Relaxed structures: ZrSiO4

Films of ZrSiO4 with (100) faces were cut to different thicknesses. Each has the bulk's composition, and bare surfaces. Indices refer to the conventional cell of the ordered crystal (I-4m2). The in-plane lattice was held at the bulk's, and all atoms relaxed.

The (100) surface of ZrSiO4 (I-4m2), 3.8 Å film, relaxed in PBE (VASP):
12
Lattice="3.7531 0 0 0 9.9579 0 0 0 14.8766" pbc="T T F"
O 1.877 3.604 6.133
O 0 9.266 6.291
O 1.877 6.702 6.745
O 0 5.31 7.008
Si 1.877 5.004 7.062
Zr 0 7.457 7.121
Si 0 0.025 7.814
Zr 1.877 2.478 7.756
O 1.877 0.331 7.869
O 0 1.723 8.132
O 1.877 4.287 8.586
O 0 8.582 8.744

The (100) surface of ZrSiO4 (I-4m2), 5.6 Å film, relaxed in PBE (VASP):
18
Lattice="3.7531 0 0 0 9.9579 0 0 0 16.7531" pbc="T T F"
O 1.877 6.707 6.01
O 0 5.286 6.414
O 1.877 3.414 6.48
Zr 0 7.445 6.498
Si 1.877 5.034 6.686
O 0 9.385 6.911
Si 0 0.23 8.377
O 1.877 0.52 8.377
O 0 1.925 8.377
Zr 1.877 2.663 8.377
O 1.877 5.063 8.377
O 0 7.169 8.377
O 0 9.385 9.842
Si 1.877 5.034 10.067
O 1.877 3.414 10.273
O 0 5.286 10.339
Zr 0 7.445 10.255
O 1.877 6.707 10.743

The (100) surface of ZrSiO4 (I-4m2), 7.5 Å film, relaxed in PBE (VASP):
24
Lattice="3.7531 0 0 0 9.9579 0 0 0 18.6297" pbc="T T F"
O 1.877 6.688 6.171
O 1.877 3.54 6.418
Zr 0 7.512 6.538
O 0 9.467 6.546
O 0 5.403 6.895
Si 1.877 5.087 6.974
O 0 1.705 8.128
Zr 1.877 2.451 8.125
O 1.877 0.245 8.238
Si 0 9.883 8.244
O 0 7.983 8.469
O 1.877 4.762 8.609
O 0 9.741 10.021
O 1.877 3.004 10.161
Si 1.877 4.904 10.386
O 0 5.224 10.392
O 1.877 6.684 10.501
Zr 0 7.43 10.504
Si 0 0.108 11.656
O 1.877 0.425 11.735
Zr 1.877 2.533 12.092
O 1.877 4.488 12.084
O 0 8.519 12.212
O 0 1.709 12.459
